Relaxed structures: HfSiO4

Films of HfSiO4 with (100) faces were cut to different thicknesses. Each has the bulk's composition, and bare surfaces. Indices refer to the conventional cell of the ordered crystal (I-4m2). The in-plane lattice was held at the bulk's, and all atoms relaxed.

The (100) surface of HfSiO4 (I-4m2), 3.7 Å film, relaxed in PBE (VASP):
12
Lattice="9.8311 0 0 0 3.7473 0 0 0 14.8737" pbc="T T F"
O 3.518 1.874 6.145
O 9.164 0 6.289
O 6.644 1.874 6.737
O 5.242 0 6.973
Si 4.937 1.874 7.048
Hf 7.361 0 7.094
Si 0.022 0 7.826
Hf 2.445 1.874 7.78
O 0.327 1.874 7.901
O 1.728 0 8.136
O 4.249 1.874 8.585
O 8.433 0 8.729

The (100) surface of HfSiO4 (I-4m2), 5.6 Å film, relaxed in PBE (VASP):
18
Lattice="9.8311 0 0 0 3.7473 0 0 0 16.7474" pbc="T T F"
O 6.66 1.873 6.036
O 5.217 0 6.385
Hf 7.348 0 6.515
O 3.342 1.873 6.479
Si 4.959 1.873 6.675
O 9.275 0 6.901
Si 0.232 0 8.374
O 1.93 0 8.374
O 7.057 0 8.374
O 0.517 1.873 8.374
Hf 2.624 1.873 8.374
O 4.973 1.873 8.374
O 9.275 0 9.846
Si 4.959 1.873 10.073
Hf 7.348 0 10.233
O 3.342 1.873 10.269
O 5.217 0 10.362
O 6.66 1.873 10.711

The (100) surface of HfSiO4 (I-4m2), 7.5 Å film, relaxed in PBE (VASP):
24
Lattice="9.8311 0 0 0 3.7473 0 0 0 18.6211" pbc="T T F"
O 6.644 1.873 6.201
O 3.46 1.873 6.406
Hf 7.414 0 6.574
O 9.363 0 6.554
O 5.321 0 6.851
Si 5.007 1.873 6.948
O 1.715 0 8.146
Hf 2.421 1.873 8.128
Si 9.771 0 8.244
O 0.252 1.873 8.254
O 7.85 0 8.479
O 4.683 1.873 8.589
O 9.598 0 10.032
O 2.935 1.873 10.143
O 5.168 0 10.367
Si 4.855 1.873 10.378
Hf 7.337 0 10.493
O 6.631 1.873 10.475
Si 0.091 0 11.673
O 0.405 1.873 11.77
Hf 2.499 1.873 12.047
O 4.448 1.873 12.068
O 8.376 0 12.215
O 1.729 0 12.42
